Cubic TaTiW2 from first principles

TaTiW2 was built from TaNbW2 (F-43m; itself made from TaW3 by substitution) by replacing Nb by Ti.

Method
VASP relaxed the cell in PBEsol, with PBE PAW potentials (Ti_sv, Ta_pv, W_sv), a 450 eV cutoff, Gaussian smearing of 0.1 eV. A copy was also relaxed with the machine-learned potential SevenNet-0.

Computing times, on virtual CPUs of a shared Intel Xeon server
Method | k-points | One run
PBEsol (VASP) | 11×11×11 | 41 s on 1 CPU
SevenNet-0 | n/a | under 1 s on 1 CPU
One run is the wall time to compute the 4-atom cell from scratch, at fixed geometry with those k-points, plus any analysis of its bands, orbitals and charges, which differs between methods.

The Fermi velocity is from interpolated bands, which at times puts it 10 to 20% too low. The density of states is a broadened average over interpolated bands, and can be 20% or more from the value at the Fermi level itself.

Structure
The crystal is cubic (F-43m). Its primitive cell in fractional coordinates:
a, b, c = 4.495, 4.495, 4.495 Å; α, β, γ = 60°, 60°, 60°
Ti 0.75 0.75 0.75
Ta 0 0 0
W 0.25 0.25 0.25
W 0.5 0.5 0.5

Stability
At 0 K, PBEsol finds no imaginary vibration at the zone centre.

Properties
Property | Method and value
Formation energy (eV/atom) | PBEsol gives −0.045, SevenNet-0 gives −0.246
Volume per atom (Å³) | PBEsol gives 16.06, SevenNet-0 gives 16.61
Bulk modulus (GPa) | PBEsol gives 236, SevenNet-0 gives 234
Density of states at E_F (states/eV per atom) | PBEsol gives 1.09
Shear modulus (GPa) | PBEsol gives 81, SevenNet-0 gives 31
Debye temperature from elasticity (K) | PBEsol gives 305, SevenNet-0 gives 190
Highest phonon at Γ (cm⁻¹) | PBEsol gives 266, SevenNet-0 gives 186
Mean Fermi velocity (10⁵ m/s) | PBEsol gives 5.4

It has no band gap in PBEsol, and the states at the Fermi level are mainly Ti d, W d and Ta d.